Computed properties of Ce2S3O (Pn-3m)

This crystal was built from CeO2 (Fm-3m) by replacing 75% of the O by S in an ordered pattern.

How was it computed?
r2SCAN: meta-GGA DFT (VASP), gave the structure
HSE06: hybrid DFT (VASP), relaxed for itself
PBEsol: plane-wave DFT (VASP), relaxed for itself

Computing times, on virtual CPUs of a shared Intel Xeon server
Method | k-points | One run
r2SCAN (VASP) | 5×5×5 | 5.6 min on 2 CPUs
PBEsol (VASP) | 5×5×5 | 5 min on 1 CPU
mTASK (VASP) | 5×5×5 | 5.6 min on 1 CPU
HSE06 (VASP) | 3×3×3 | 12 min on 16 CPUs
r2SCANh (VASP) | 3×3×3 | 6.4 min on 12 CPUs
One run is the wall time to compute the 12-atom cell from scratch, at fixed geometry with those k-points, plus any analysis of its bands, orbitals and charges, which differs between methods. Semilocal runs correct the energies, forces and stresses of HSE06 (VASP) for a coarse k-mesh, and a single run's time leaves them out.

A machine-learned potential finds that this structure, once disturbed, distorts and gains at least 225 meV per atom. The formation energy's elemental references include the S8 molecule. The HSE06 k-mesh is coarse, which can put its gap about 0.05 eV off.

Where are the atoms?
The crystal is cubic (Pn-3m). Its primitive cell in extended XYZ format, in Å:
12
Lattice="6.3312 0 0 0 -6.3312 0 0 0 -6.3312" pbc="T T T"
S 1.583 -4.748 -4.748
S 1.583 -1.583 -1.583
S 4.748 -4.748 -1.583
S 4.748 -1.583 -1.583
S 4.748 -4.748 -4.748
S 1.583 -1.583 -4.748
O 4.748 -1.583 -4.748
O 1.583 -4.748 -1.583
Ce 0 0 0
Ce 0 -3.166 -3.166
Ce 3.166 0 -3.166
Ce 3.166 -3.166 0

What does the calculation predict?
Band gap (eV): r2SCAN gives 1.02, HSE06 gives 1.73, PBEsol gives 0.91
Formation energy (eV/atom): r2SCAN gives −2.151, HSE06 gives −2.095, PBEsol gives −1.933
Volume per atom (Å³): r2SCAN gives 21.15, HSE06 gives 20.60, PBEsol gives 20.40
Harmonic-mean electron mass (m_e): r2SCAN gives 3.101

In r2SCAN the gap is indirect; the valence edge is mainly S p and Ce f; the conduction edge is mainly Ce f. PBEsol in the program GPAW has no result, as it didn't converge within the allowed steps.

What is known of its stability?
At 0 K, PBEsol finds it unstable, with imaginary vibration at the zone centre (down to 187i cm⁻¹).